Computed properties of MgPd4Zn2Ga (Cmmm)

This crystal was built from MgPd4Zn2Ga (P4/mmm) by rearranging the Mg and Ga atoms into a pattern of space group Cmmm.

How was it computed?
We optimised the atoms and lattice with plane-wave r2SCAN in VASP, keeping the symmetry. For comparison we relaxed it with the machine-learned potential PET-OMat-S.

Computing times, on virtual CPUs of a shared Intel Xeon server
Method | k-points | One run
r2SCAN (VASP) | 5×5×5 | not given
r2SCAN (GPAW) | 5×5×5 | 5.8 h on 8 CPUs
PET-OMat-S | n/a | under 1 s on 1 CPU
One run is the wall time to compute the 24-atom cell from scratch, at fixed geometry with those k-points, plus any analysis of its bands, orbitals and charges, which differs between methods.

The density of states is a broadened average over interpolated bands, and can be 20% or more from the value at the Fermi level itself. The k-mesh alone can make changes of about 3% in the density of states, so its trend here is hardly resolved.

What does the calculation predict?
Method | Formation energy (eV/atom) | Volume per atom (Å³) | Bulk modulus (GPa) | Density of states within 0.4 eV of E_F (states/eV per atom)
r2SCAN | −0.646 | 14.45 | n/a | 0.30
PET-OMat-S | −0.635 | 14.92 | 127 | n/a

It has no band gap in r2SCAN.

What is known of its stability?
At 0 K, PET-OMat-S finds no imaginary vibration at the zone centre.

Where are the atoms?
{"space_group": "Cmmm (No. 65)", "abc_angstrom": [5.798, 17.462, 6.85], "angles": [90, 90, 90], "sites": [["Mg", "4i", 0, 0.3309, 0], ["Ga", "2a", 0, 0, 0], ["Zn", "4j", 0, 0.3388, 0.5], ["Zn", "2d", 0, 0, 0.5], ["Zn", "4i", 0, 0.1716, 0], ["Zn", "2b", 0, 0.5, 0], ["Ga", "4j", 0, 0.1638, 0.5], ["Mg", "2c", 0, 0.5, 0.5], ["Pd", "8m", 0.25, 0.25, 0.2679], ["Pd", "16r", 0.2437, 0.0833, 0.2455]]}